Relaxed structures from a DFT study of Cd on Si's site in Si2ON2 (Cmc21)

They can include metastable forms and reference structures, such as a clean host or a free molecule. Learned potentials proposed many of the starting structures, and made any amorphous part.

A periodic cell (CdN32O16Si31, charge +4), relaxed in r2SCAN:
80
Lattice="8.8846 -5.5009 0 -8.8846 -5.5009 0 0 -5.5009 -9.712" pbc="T T T"
Si -2.854 -12.91 -9.687
O 4.425 -12.539 -9.627
Si 1.512 -10.119 -9.584
Si 7.284 -10.136 -9.613
O -0.023 -9.752 -9.562
O -4.434 -12.536 -9.524
O -0.079 -15.177 -9.421
N -6.807 -11.623 -9.099
N -1.904 -11.672 -8.954
N -2.508 -8.905 -8.979
N -2.635 -14.431 -8.939
N 6.883 -11.659 -8.943
N 1.932 -11.638 -8.867
N 2.491 -8.919 -8.865
Si -1.549 -11.837 -7.268
Si -2.776 -9.06 -7.302
Si -1.575 -6.299 -7.298
Si 1.589 -6.302 -7.317
Si 1.572 -11.839 -7.2
O -4.398 -9.459 -7.172
Si 2.872 -9.087 -7.184
Si 5.984 -9.059 -7.249
O 0.029 -6.632 -7.208
O 0.018 -12.199 -6.994
O 4.426 -9.414 -6.921
Si -5.891 -9.104 -6.895
N -2.528 -13.035 -6.521
N -6.949 -10.315 -6.518
N -1.864 -10.292 -6.526
N 6.963 -10.294 -6.535
N -2.483 -7.556 -6.53
N 2.491 -7.541 -6.503
N 2.538 -13.068 -6.444
N 1.933 -10.333 -6.43
Si -2.84 -7.419 -4.86
Si -1.599 -4.645 -4.865
Si -1.534 -10.168 -4.842
Si 1.591 -10.196 -4.755
Si 2.892 -7.436 -4.82
Si 6.018 -7.393 -4.843
Si 1.512 -4.688 -4.827
Si -5.979 -7.425 -4.736
O -0.021 -4.335 -4.558
O -4.414 -7.151 -4.538
O 4.44 -7.073 -4.545
O 0.032 -9.832 -4.418
N -1.899 -11.675 -4.091
N -6.363 -9.008 -4.072
N -2.46 -8.921 -4.101
N 6.373 -8.912 -4.104
N -1.955 -6.16 -4.113
N 1.92 -6.198 -4.094
N 1.999 -11.694 -3.967
N 2.508 -8.954 -3.973
Si 1.519 -6.398 -2.48
Si -2.849 -9.076 -2.444
Si -1.664 -6.279 -2.45
Si 7.358 -6.295 -2.421
Si 2.964 -3.745 -2.419
Si -2.802 -3.523 -2.432
Si 2.99 -9.121 -2.319
Si -7.259 -6.496 -2.33
O -0.05 -6.669 -2.194
O 4.512 -4.032 -2.164
O 0.054 -12.04 -2.08
O 4.527 -9.336 -2.056
N -1.85 -10.252 -1.674
Cd 0.105 -8.879 -1.679
N -2.48 -7.572 -1.666
N 6.451 -7.528 -1.68
N -1.931 -4.794 -1.684
N -6.415 -7.802 -1.642
N 2.342 -7.676 -1.618
N 2.216 -5.104 -1.469
N -6.651 -5.051 -1.383
Si 2.967 -6.665 -0.373
N -6.714 -4.983 -0.04
Si -1.601 -4.657 -0.012
Si 2.957 -2.045 -0.031
Si -2.842 -1.894 -0.026

A periodic cell (CdN32O16Si31, charge -4), relaxed in r2SCAN:
80
Lattice="8.8846 -5.5009 0 -8.8846 -5.5009 0 0 -5.5009 -9.712" pbc="T T T"
Si -1.56 -10.215 -9.689
Si -2.787 -7.408 -9.707
O 4.538 -12.488 -9.584
O -4.529 -12.432 -9.573
Si 7.407 -10.064 -9.572
O 0.03 -9.915 -9.462
N 6.109 -8.956 -9.074
N 2.721 -14.375 -8.983
N -1.962 -11.734 -8.963
N 2.031 -11.68 -9.021
N 6.996 -11.712 -8.965
N -2.479 -8.961 -8.964
N 2.568 -8.948 -9.037
N 1.749 -6.313 -8.978
O 7.827 -9.856 -7.765
Si -5.926 -9.092 -7.367
Si 2.943 -9.022 -7.352
Si 1.528 -6.314 -7.351
Si -1.507 -11.881 -7.304
Si 1.68 -11.828 -7.347
Si 6.188 -9.194 -7.322
Si -2.794 -9.071 -7.27
Si -1.529 -6.086 -7.273
O 0.092 -12.116 -7.136
O 4.502 -9.17 -7.075
O -4.362 -9.418 -6.974
O -0.008 -6.565 -6.841
N 2.57 -13.078 -6.58
N -6.873 -10.315 -6.58
N 2.047 -10.312 -6.597
N 2.465 -7.555 -6.571
N -2.315 -13.159 -6.513
N -1.891 -10.369 -6.55
N -2.378 -7.598 -6.542
N 6.354 -10.575 -6.208
Si -1.515 -10.19 -4.875
Si 1.665 -10.173 -4.914
Si -5.988 -7.461 -4.917
Si 6.089 -7.455 -4.884
Si -2.813 -7.438 -4.9
Si 2.916 -7.408 -4.941
Si 1.537 -4.692 -4.946
Si -1.684 -4.753 -4.81
O -0.065 -4.421 -4.76
O 0.073 -9.853 -4.693
O 4.504 -7.07 -4.723
O -4.41 -7.198 -4.62
N 1.961 -11.725 -4.225
N -6.454 -8.945 -4.153
N 2.613 -8.919 -4.196
N -1.909 -11.693 -4.12
N -2.435 -8.955 -4.114
N 1.964 -6.185 -4.146
N 6.443 -8.92 -4.038
N -1.921 -6.252 -4.011
Si 2.918 -9.095 -2.492
Si -7.288 -6.29 -2.52
Si 1.617 -6.344 -2.465
Si 2.838 -3.558 -2.484
Si -2.862 -9.124 -2.438
Si -1.548 -6.388 -2.376
Si 7.329 -6.306 -2.422
Si -2.809 -3.58 -2.391
O 0.022 -12.164 -2.295
O -4.47 -9.385 -2.308
O 4.503 -9.378 -2.19
O 0.044 -6.684 -2.166
N 1.97 -10.306 -1.956
N -2.025 -10.368 -1.674
N -6.415 -7.568 -1.739
N -2.52 -7.594 -1.677
N 2.584 -7.55 -1.74
N 6.488 -7.602 -1.656
N 1.935 -4.815 -1.722
N -1.909 -4.856 -1.649
Cd 0.896 -9.797 -0.099
Si -2.992 -7.437 -0.021
Si 2.983 -7.439 -0.043
Si 1.624 -4.677 -0.032
Si 2.77 -1.847 -0.038

A periodic cell (CdN32O16Si31, charge +4), relaxed in HSE06:
80
Lattice="8.8846 -5.5009 0 -8.8846 -5.5009 0 0 -5.5009 -9.712" pbc="T T T"
O 0.084 -16.011 -9.695
Si 1.543 -10.058 -9.701
Si -2.974 -7.502 -9.708
Cd 0.085 -7.226 -9.684
N -6.347 -10.127 -9.562
O -4.284 -12.698 -9.536
O -0.049 -9.63 -9.533
O 4.365 -12.647 -9.412
N -2.329 -14.505 -8.971
N 6.885 -11.803 -8.972
N -1.824 -11.743 -8.964
N 1.888 -11.606 -8.976
N -2.581 -9.011 -8.971
N 2.33 -8.658 -8.954
N -6.449 -11.263 -8.895
N -6.355 -9 -8.918
Si -1.57 -11.88 -7.264
Si 1.532 -11.694 -7.274
Si -2.854 -9.11 -7.277
Si 6.015 -9.117 -7.34
Si 2.847 -8.921 -7.299
O 0.108 -6.55 -7.303
Si -1.568 -6.338 -7.301
Si 1.663 -6.047 -7.264
O 4.399 -9.357 -7.212
Si -5.982 -8.951 -7.172
O 0.014 -12.148 -6.963
O -4.447 -9.345 -6.98
N 2.568 -12.897 -6.571
N 1.879 -10.149 -6.555
N 2.575 -7.341 -6.581
N -2.563 -13.108 -6.536
N -1.974 -10.373 -6.549
N 6.9 -10.365 -6.534
N -2.374 -7.628 -6.529
N -6.982 -10.094 -6.417
Si -1.625 -10.226 -4.883
Si 1.491 -10.036 -4.87
Si -2.778 -7.462 -4.87
Si 5.953 -7.5 -4.862
Si -5.903 -7.189 -4.935
Si 2.8 -7.217 -4.915
Si -1.624 -4.702 -4.866
Si 1.465 -4.454 -4.77
O -0.07 -9.9 -4.581
O -4.355 -7.09 -4.639
O -0.093 -4.231 -4.564
O 4.353 -7.274 -4.345
N -2.036 -11.737 -4.151
N 2.339 -8.723 -4.16
N 2.014 -11.511 -4.143
N -2.517 -8.98 -4.133
N 6.317 -8.998 -4.107
N -1.863 -6.228 -4.117
N 2.006 -5.936 -4.079
N -6.672 -8.541 -3.919
Si -7.443 -7.033 -2.936
Si 3.247 -8.551 -2.777
Si -2.813 -9.125 -2.461
Si 7.202 -6.402 -2.503
Si -1.521 -6.375 -2.446
Si 1.579 -6.191 -2.428
Si -2.85 -3.667 -2.435
O -0.065 -1.417 -2.387
Si 2.935 -3.505 -2.343
O 4.407 -9.465 -2.238
O -4.42 -9.369 -2.25
O 0.061 -6.593 -2.163
N -1.983 -10.424 -1.721
N -2.37 -7.653 -1.699
N 6.341 -7.648 -1.665
N 2.568 -7.449 -1.72
N -1.968 -4.894 -1.668
N -6.396 -7.458 -1.647
N 1.951 -4.704 -1.64
Si 7.407 -4.786 -0.066
Si -2.691 -7.512 -0.03
Si 2.816 -7.364 -0.025
Si -5.847 -7.263 -0.04
Si -1.615 -4.72 -0.001

A periodic cell (CdN32O16Si31, charge +2), relaxed in HSE06:
80
Lattice="8.8846 -5.5009 0 -8.8846 -5.5009 0 0 -5.5009 -9.712" pbc="T T T"
Si -2.842 -12.925 -9.683
O 4.403 -12.522 -9.615
Si 7.271 -10.187 -9.572
Si 1.504 -10.041 -9.636
O -0.053 -9.733 -9.568
O -4.404 -12.517 -9.513
O -0.115 -15.353 -9.172
N 1.941 -11.575 -8.953
N -1.901 -11.683 -8.949
N 6.813 -11.695 -8.903
N -2.576 -8.941 -8.95
N 6.262 -8.939 -8.933
N 2.43 -8.777 -8.923
N -6.053 -10.255 -8.836
N -6.559 -11.387 -8.733
Si 1.61 -11.868 -7.283
Si -1.529 -11.839 -7.27
Si -2.86 -9.112 -7.257
Si 2.855 -9.049 -7.25
Si -1.631 -6.342 -7.267
Si -6.007 -9.297 -7.199
Si 5.993 -9.061 -7.245
O -0.039 -6.72 -7.176
O 0.043 -12.186 -7.068
Si 1.498 -6.321 -7.141
O -4.426 -9.513 -6.991
O 4.416 -9.356 -7.003
N 2.518 -13.195 -6.637
N -2.475 -13.057 -6.509
N -1.883 -10.32 -6.522
N 1.972 -10.347 -6.546
N 6.917 -10.329 -6.501
N -2.51 -7.602 -6.503
N 2.47 -7.553 -6.49
N 1.839 -4.846 -6.392
Si 1.63 -10.204 -4.857
Si -6.019 -7.511 -4.911
Si -1.505 -10.171 -4.845
Si -2.876 -7.46 -4.838
Si 2.917 -7.426 -4.839
Si 6.03 -7.38 -4.84
Si -1.626 -4.667 -4.83
Si 1.496 -4.682 -4.753
O 0.065 -9.829 -4.583
O -4.46 -7.208 -4.624
O 4.46 -7.005 -4.604
O -0.059 -4.383 -4.471
N 1.932 -11.777 -4.205
N -1.907 -11.664 -4.076
N 2.606 -8.956 -4.144
N -2.432 -8.939 -4.068
N 6.36 -8.905 -4.096
N -2.005 -6.181 -4.083
N 1.909 -6.216 -4.09
N -6.395 -8.988 -4.046
Si 2.941 -9.171 -2.463
Si -7.298 -6.352 -2.503
Si 1.515 -6.378 -2.482
Si -2.798 -9.104 -2.406
Si -1.644 -6.312 -2.425
Si 7.38 -6.339 -2.412
Si 2.966 -3.606 -2.405
Si -2.846 -3.543 -2.425
O -8.845 -6.746 -2.212
O -4.368 -9.448 -2.148
O 4.489 -9.342 -2.112
O -0.039 -6.679 -2.148
N 1.941 -10.351 -1.88
N -6.386 -7.61 -1.673
N 2.415 -7.62 -1.696
N 6.426 -7.552 -1.658
N -1.965 -4.817 -1.672
N -1.818 -10.3 -1.624
N -2.448 -7.598 -1.637
N 2.199 -5.011 -1.514
Cd 0.396 -8.993 -1.28
Si 2.984 -6.621 -0.446
Si 2.947 -1.856 -0.053
Si -1.627 -4.66 0
Si -2.882 -1.929 -0.01

A periodic cell (CdN32O16Si31, charge -1, net moment 1 μB), relaxed in HSE06:
80
Lattice="8.8846 -5.5009 0 -8.8846 -5.5009 0 0 -5.5009 -9.712" pbc="T T T"
Si -3.006 -12.877 -9.697
Si -1.558 -10.178 -9.678
Si -2.823 -7.386 -9.695
O 4.522 -12.414 -9.6
Si 7.137 -10.057 -9.595
O -4.558 -12.437 -9.544
O 0.029 -9.907 -9.443
O -0.432 -14.885 -9.026
N 1.959 -11.752 -8.986
N 2.598 -9.046 -8.991
N -6.032 -8.897 -8.956
N 1.709 -6.479 -8.97
N -2.004 -11.681 -8.934
N 6.952 -11.646 -8.92
N -2.473 -8.909 -8.931
N 5.991 -8.925 -8.95
Si 1.582 -11.906 -7.318
Si -1.56 -11.84 -7.279
Si -5.905 -9.115 -7.323
Si 2.837 -9.121 -7.29
Si 1.531 -6.369 -7.318
Si -1.576 -6.277 -7.251
Si -2.823 -9.069 -7.246
Si 5.906 -9.049 -7.238
O 0.003 -12.206 -7.072
O -4.357 -9.434 -6.888
O 4.375 -9.396 -6.852
O -0.031 -6.569 -6.887
N -6.864 -10.369 -6.586
N 1.914 -10.377 -6.566
N 2.524 -13.122 -6.55
N -2.511 -13.047 -6.508
N -1.866 -10.309 -6.516
N 6.859 -10.289 -6.505
N -2.477 -7.55 -6.506
N 2.442 -7.619 -6.543
Si 1.601 -10.233 -4.886
Si -5.99 -7.5 -4.898
Si 2.877 -7.457 -4.9
Si -1.56 -4.653 -4.862
Si 1.6 -4.728 -4.925
Si -1.529 -10.156 -4.837
Si -2.851 -7.408 -4.838
Si 6.03 -7.394 -4.831
O 0.029 -4.379 -4.682
O 0.046 -9.87 -4.576
O -4.433 -7.141 -4.597
O 4.444 -7.112 -4.62
N 1.92 -11.783 -4.194
N 2.564 -8.987 -4.162
N -1.963 -11.637 -4.06
N -6.363 -9.004 -4.135
N -2.426 -8.9 -4.072
N 6.472 -8.884 -4.075
N 1.942 -6.232 -4.13
N -1.963 -6.144 -4.074
Si 2.986 -9.081 -2.498
Si -7.28 -6.434 -2.517
Si 1.584 -6.39 -2.453
Si 2.884 -3.652 -2.462
Si -2.853 -9.065 -2.409
Si -1.567 -6.333 -2.406
Si 7.337 -6.28 -2.388
Si -2.771 -3.552 -2.408
O 0.025 -12.118 -2.223
O -4.421 -9.443 -2.23
O 4.543 -9.37 -2.203
O 0.004 -6.706 -2.207
N 2.074 -10.404 -1.957
N -6.405 -7.66 -1.712
N 2.537 -7.614 -1.707
N 1.955 -4.882 -1.695
N -1.931 -10.284 -1.607
N 6.484 -7.563 -1.639
N -2.533 -7.547 -1.646
N -1.889 -4.814 -1.647
Cd 1.277 -10.059 -0.092
Si 2.983 -7.44 -0.018
Si 1.604 -4.744 -0.01
Si 2.797 -1.978 -0.015

A periodic cell (CdN32O16Si31, charge -2), relaxed in HSE06:
80
Lattice="8.8846 -5.5009 0 -8.8846 -5.5009 0 0 -5.5009 -9.712" pbc="T T T"
Si -3.022 -12.884 -9.703
Si -1.567 -10.175 -9.687
Si -2.817 -7.365 -9.703
O 4.533 -12.377 -9.6
Si 7.149 -10.031 -9.624
O -4.568 -12.438 -9.546
O 0.023 -9.918 -9.445
O -0.452 -14.775 -9.141
N 1.963 -11.758 -8.977
N 2.602 -9.055 -8.984
N 5.961 -8.938 -8.961
N -2.015 -11.679 -8.943
N 6.985 -11.631 -8.931
N -5.958 -8.886 -8.93
N -2.474 -8.896 -8.934
N 1.707 -6.492 -8.931
Si 1.589 -11.905 -7.307
Si -1.557 -11.839 -7.292
Si -5.884 -9.11 -7.306
Si 2.836 -9.121 -7.281
Si 5.901 -9.049 -7.253
Si 1.546 -6.376 -7.305
Si -1.559 -6.267 -7.258
Si -2.817 -9.063 -7.248
O 0.003 -12.207 -7.079
O -0.024 -6.553 -6.857
O -4.338 -9.429 -6.844
O 4.378 -9.398 -6.841
N -6.847 -10.368 -6.571
N 1.916 -10.378 -6.556
N 2.522 -13.125 -6.539
N -2.51 -13.047 -6.521
N -1.853 -10.305 -6.529
N 6.867 -10.28 -6.515
N 2.454 -7.62 -6.53
N -2.47 -7.539 -6.516
Si 1.619 -10.226 -4.859
Si -6.008 -7.496 -4.886
Si 2.892 -7.458 -4.893
Si 1.605 -4.731 -4.915
Si -1.563 -4.649 -4.865
Si -1.516 -10.153 -4.847
Si -2.857 -7.408 -4.847
Si 6.033 -7.388 -4.843
O 0.027 -4.385 -4.683
O 0.052 -9.85 -4.593
O -4.437 -7.148 -4.606
O 4.457 -7.075 -4.632
N 1.911 -11.79 -4.198
N 2.599 -8.977 -4.181
N -1.95 -11.637 -4.078
N -6.373 -9.002 -4.125
N -2.428 -8.901 -4.085
N 6.461 -8.882 -4.083
N 1.948 -6.233 -4.122
N -1.973 -6.142 -4.079
Si 2.919 -9.12 -2.487
Si -7.289 -6.363 -2.5
Si -2.866 -9.069 -2.423
Si 1.592 -6.39 -2.442
Si -1.574 -6.33 -2.409
Si 7.342 -6.29 -2.4
Si -2.811 -3.55 -2.415
Si 2.86 -3.626 -2.447
O 0.011 -12.169 -2.24
O -4.436 -9.426 -2.242
O 4.512 -9.367 -2.216
O -0.001 -6.687 -2.216
N 1.981 -10.361 -1.979
N -6.428 -7.643 -1.704
N -2.539 -7.55 -1.654
N 2.541 -7.607 -1.699
N 6.466 -7.563 -1.65
N 1.95 -4.878 -1.686
N -1.91 -4.81 -1.653
N -1.958 -10.297 -1.629
Cd 1.327 -10.053 -0.025
Si 2.998 -7.442 -0.014
Si 1.608 -4.747 0
Si 2.771 -1.968 -0.005

A periodic cell (CdN32O16Si31, charge -3, net moment 1 μB), relaxed in HSE06:
80
Lattice="8.8846 -5.5009 0 -8.8846 -5.5009 0 0 -5.5009 -9.712" pbc="T T T"
Si -2.94 -12.933 -9.711
Si -1.591 -10.181 -9.704
O 4.469 -12.452 -9.606
Si 7.379 -10.142 -9.56
O -4.497 -12.543 -9.534
O -0.004 -9.883 -9.485
N -2.643 -14.433 -8.957
N -1.976 -11.694 -8.957
N 1.94 -11.707 -8.993
N 6.926 -11.738 -9
N 2.547 -8.996 -9.005
N -2.527 -8.944 -8.972
N 2.729 -14.369 -8.941
N 1.808 -6.354 -8.948
O 8.358 -10.134 -8.14
Si -1.373 -6.096 -7.378
Si 1.596 -11.858 -7.315
Si -1.562 -11.826 -7.292
Si -5.921 -9.08 -7.324
Si 2.847 -9.07 -7.316
Si 5.978 -9.073 -7.26
Si -2.798 -9.002 -7.265
Si 1.57 -6.332 -7.322
O 0.011 -12.164 -7.086
O 4.405 -9.343 -7.004
O -4.352 -9.35 -6.929
O 0.051 -6.684 -6.805
N 1.944 -10.335 -6.567
N -2.376 -7.509 -6.561
N -2.474 -13.06 -6.516
N 2.515 -13.084 -6.548
N -6.828 -10.341 -6.549
N -1.891 -10.304 -6.542
N 2.51 -7.575 -6.549
N 6.701 -10.366 -6.407
Si -1.529 -10.154 -4.863
Si 1.622 -10.197 -4.874
Si -5.985 -7.46 -4.898
Si -2.812 -7.403 -4.918
Si 2.898 -7.427 -4.905
Si 1.591 -4.697 -4.917
Si 6.044 -7.401 -4.846
Si -1.599 -4.68 -4.847
O -4.407 -7.146 -4.655
O 0.002 -4.381 -4.704
O 0.048 -9.858 -4.63
O 4.469 -7.07 -4.633
N 1.947 -11.746 -4.192
N 2.58 -8.94 -4.182
N -1.939 -11.65 -4.097
N -6.391 -8.957 -4.127
N -2.434 -8.905 -4.104
N 6.437 -8.897 -4.076
N -1.954 -6.171 -4.061
N 1.959 -6.197 -4.126
Si 2.876 -9.107 -2.482
Si -7.306 -6.329 -2.496
Si 1.594 -6.349 -2.454
Si 2.868 -3.579 -2.454
Si -2.842 -9.095 -2.429
Si -1.573 -6.343 -2.41
Si 7.323 -6.305 -2.408
Si -2.851 -3.571 -2.425
O 0 -12.203 -2.268
O -4.435 -9.393 -2.251
O 4.467 -9.389 -2.217
O 0.01 -6.65 -2.197
N 1.911 -10.319 -1.952
N -6.406 -7.589 -1.711
N -2.496 -7.579 -1.66
N 2.516 -7.58 -1.714
N 6.419 -7.584 -1.684
N -1.945 -4.83 -1.664
N 1.949 -4.833 -1.701
N -1.97 -10.331 -1.64
Cd 1.04 -9.908 -0.042
Si 2.924 -7.436 -0.024
Si 1.583 -4.698 -0.021
Si -2.877 -1.918 -0.022
Si 2.794 -1.908 -0.011

A periodic cell (CdN32O16Si31, charge -4), relaxed in HSE06:
80
Lattice="8.8846 -5.5009 0 -8.8846 -5.5009 0 0 -5.5009 -9.712" pbc="T T T"
Si 2.911 -12.942 -9.706
Si 1.613 -10.165 -9.695
Cd 0.838 -15.421 -9.647
O -4.459 -12.51 -9.604
O 4.491 -12.541 -9.581
O 0.013 -9.869 -9.515
N 6.122 -9.05 -9.141
N -1.91 -11.775 -9.026
N 1.997 -11.668 -8.958
N 6.96 -11.737 -8.966
N -2.51 -8.993 -8.985
N 2.591 -8.964 -8.973
N 2.6 -14.366 -8.932
N 1.872 -6.316 -8.923
O -0.985 -13.801 -7.597
Si 6.291 -8.954 -7.362
Si -1.417 -12.18 -7.348
Si 1.687 -11.783 -7.27
Si -2.839 -9.184 -7.291
Si -5.99 -9.094 -7.328
Si 3.061 -9.064 -7.294
Si -1.557 -6.36 -7.294
Si 1.6 -6.369 -7.31
O 4.607 -9.366 -7.082
O -4.421 -9.43 -6.996
O 0.012 -6.666 -6.962
O 0.128 -11.773 -6.932
N -1.916 -10.413 -6.603
N -2.466 -7.638 -6.56
N 2.526 -13.091 -6.526
N -2.789 -12.919 -6.504
N 6.878 -10.404 -6.519
N -6.92 -10.338 -6.535
N 2.17 -10.313 -6.508
N 2.567 -7.575 -6.507
Si -1.525 -10.251 -4.968
Si 1.643 -10.189 -4.878
Si -6.006 -7.463 -4.874
Si -2.84 -7.492 -4.897
Si 5.937 -7.415 -4.859
Si -1.609 -4.705 -4.892
Si 1.546 -4.693 -4.89
Si 2.878 -7.428 -4.838
O 0.048 -9.888 -4.696
O -4.416 -7.197 -4.619
O -0.03 -4.382 -4.622
O 4.406 -7.074 -4.405
N 1.971 -11.724 -4.152
N -2.44 -8.997 -4.155
N -1.927 -11.726 -4.138
N -6.433 -8.954 -4.112
N 6.366 -8.956 -4.12
N 2.52 -8.926 -4.112
N -1.953 -6.223 -4.123
N 1.913 -6.191 -4.107
Si -2.871 -9.146 -2.495
Si -1.584 -6.37 -2.454
Si 7.323 -6.373 -2.473
Si -7.305 -6.305 -2.46
Si 2.835 -9.111 -2.42
Si 1.58 -6.339 -2.426
Si -2.875 -3.611 -2.445
Si 2.842 -3.574 -2.444
O 0.004 -12.217 -2.271
O -4.463 -9.412 -2.3
O 4.439 -9.392 -2.19
O -0.003 -6.661 -2.206
N 1.877 -10.312 -1.855
N -2.502 -7.627 -1.752
N -2.025 -10.41 -1.731
N -6.413 -7.586 -1.695
N 2.499 -7.564 -1.679
N 6.441 -7.631 -1.688
N -1.959 -4.868 -1.693
N 1.946 -4.827 -1.675
Si -2.914 -7.479 -0.069
Si -1.569 -4.75 0
Si 7.306 -4.665 -0.04
Si -2.84 -1.958 -0.015
Si 2.835 -1.887 -0.002

A periodic cell (CdN32O16Si31, charge -1, net moment 1 μB), relaxed in HSE06:
80
Lattice="8.8846 -5.5009 0 -8.8846 -5.5009 0 0 -5.5009 -9.712" pbc="T T T"
Si -2.993 -12.883 -9.704
Si -1.572 -10.178 -9.689
O 4.522 -12.404 -9.596
Si 7.107 -10.051 -9.614
O -4.545 -12.402 -9.545
O 0.015 -9.902 -9.443
O -0.497 -14.828 -9.045
N 1.97 -11.736 -8.977
N 2.532 -8.986 -8.973
N 5.928 -8.94 -8.969
N -1.995 -11.687 -8.943
N 6.958 -11.649 -8.941
N -6.006 -8.9 -8.934
N -2.484 -8.91 -8.935
N 1.788 -6.426 -8.941
Si 1.587 -11.892 -7.306
Si -1.553 -11.846 -7.286
Si -5.884 -9.089 -7.305
Si 2.83 -9.112 -7.266
Si 5.903 -9.053 -7.254
Si -1.579 -6.277 -7.274
Si -2.813 -9.073 -7.246
Si 1.565 -6.35 -7.238
O 0.009 -12.213 -7.078
O -0.013 -6.594 -6.974
O -4.345 -9.426 -6.858
O 4.371 -9.402 -6.858
N 1.898 -10.359 -6.558
N -6.853 -10.348 -6.568
N -2.511 -13.054 -6.522
N 2.533 -13.106 -6.543
N -1.852 -10.314 -6.526
N 6.868 -10.293 -6.52
N -2.459 -7.551 -6.514
N 2.472 -7.601 -6.523
Si 1.608 -10.218 -4.859
Si -5.997 -7.48 -4.888
Si 2.906 -7.454 -4.872
Si -1.565 -4.655 -4.868
Si 1.605 -4.718 -4.899
Si -1.517 -10.155 -4.843
Si -2.852 -7.41 -4.847
Si 6.045 -7.391 -4.839
O 0.027 -4.391 -4.696
O 0.049 -9.839 -4.579
O -4.431 -7.137 -4.604
O 4.468 -7.078 -4.62
N 1.907 -11.783 -4.2
N 2.595 -8.976 -4.174
N -1.934 -11.643 -4.075
N -6.364 -8.992 -4.131
N -2.438 -8.906 -4.084
N 6.466 -8.888 -4.086
N 1.952 -6.226 -4.119
N -1.958 -6.15 -4.083
Si 2.938 -9.127 -2.485
Si -7.286 -6.364 -2.508
Si 2.87 -3.643 -2.46
Si -2.861 -9.071 -2.423
Si 1.588 -6.396 -2.44
Si -1.57 -6.332 -2.412
Si 7.346 -6.292 -2.396
Si -2.797 -3.555 -2.419
O 0.021 -12.151 -2.208
O -4.433 -9.428 -2.227
O 4.524 -9.363 -2.216
O 0.001 -6.697 -2.207
N 2.036 -10.39 -1.941
N -6.423 -7.652 -1.719
N -2.535 -7.552 -1.654
N 2.529 -7.62 -1.695
N 6.472 -7.567 -1.653
N 1.952 -4.878 -1.686
N -1.902 -4.816 -1.655
N -1.947 -10.293 -1.622
Cd 1.237 -9.938 -0.103
Si 2.851 -1.985 -0.065
Si 2.987 -7.442 -0.015
Si 1.586 -4.74 -0.01
Si -2.829 -1.888 0.001

A periodic cell (CdN32O16Si31, net moment 2 μB), relaxed in HSE06:
80
Lattice="8.8846 -5.5009 0 -8.8846 -5.5009 0 0 -5.5009 -9.712" pbc="T T T"
Si -2.987 -12.871 -9.695
Si -1.56 -10.18 -9.68
Si -2.824 -7.397 -9.701
O 4.513 -12.454 -9.582
Si 7.095 -10.051 -9.6
O -4.549 -12.404 -9.537
O 0.025 -9.9 -9.444
O -0.493 -14.853 -9.021
N 1.964 -11.746 -8.986
N 2.541 -9.002 -8.978
N -6.053 -8.921 -8.962
N 5.95 -8.922 -8.952
N 1.8 -6.397 -8.966
N -1.995 -11.681 -8.931
N 6.931 -11.642 -8.93
N -2.467 -8.911 -8.931
Si 1.574 -11.899 -7.316
Si -1.561 -11.841 -7.273
Si -5.906 -9.109 -7.314
Si 2.833 -9.119 -7.273
Si -1.594 -6.279 -7.268
Si -2.817 -9.071 -7.248
Si 5.902 -9.049 -7.237
Si 1.548 -6.356 -7.249
O 0.002 -12.209 -7.069
O -0.022 -6.608 -7.002
O -4.36 -9.428 -6.909
O 4.367 -9.404 -6.857
N 2.525 -13.115 -6.557
N -6.865 -10.359 -6.573
N 1.901 -10.368 -6.567
N -2.516 -13.05 -6.508
N -1.869 -10.311 -6.513
N 6.866 -10.292 -6.513
N -2.468 -7.553 -6.506
N 2.458 -7.607 -6.531
Si 1.59 -10.223 -4.885
Si -5.984 -7.486 -4.904
Si 2.894 -7.447 -4.883
Si -1.564 -4.656 -4.864
Si 1.597 -4.714 -4.904
Si -1.531 -10.154 -4.835
Si -2.849 -7.407 -4.84
Si 6.04 -7.393 -4.828
O 0.027 -4.384 -4.688
O 0.044 -9.852 -4.568
O -4.432 -7.129 -4.604
O 4.455 -7.105 -4.605
N 1.913 -11.777 -4.197
N 2.565 -8.981 -4.165
N -1.945 -11.641 -4.06
N -6.365 -8.988 -4.135
N -2.437 -8.901 -4.076
N 6.472 -8.888 -4.078
N 1.948 -6.224 -4.126
N -1.957 -6.148 -4.076
Si 3.005 -9.071 -2.513
Si -7.284 -6.436 -2.528
Si 1.577 -6.387 -2.451
Si 2.885 -3.657 -2.47
Si -2.857 -9.059 -2.415
Si -1.567 -6.332 -2.408
Si 7.334 -6.274 -2.385
Si -2.762 -3.553 -2.412
O 0.032 -12.088 -2.188
O -4.427 -9.429 -2.218
O 4.548 -9.365 -2.196
O 0.004 -6.707 -2.202
N 2.098 -10.403 -1.957
N -6.411 -7.658 -1.711
N 2.529 -7.619 -1.707
N 1.956 -4.879 -1.693
N -1.947 -10.28 -1.611
N 6.488 -7.564 -1.642
N -2.534 -7.544 -1.643
N -1.889 -4.816 -1.647
Cd 1.192 -9.945 -0.16
Si 2.975 -7.441 -0.025
Si 1.587 -4.745 -0.016
Si 2.862 -2.006 -0.048
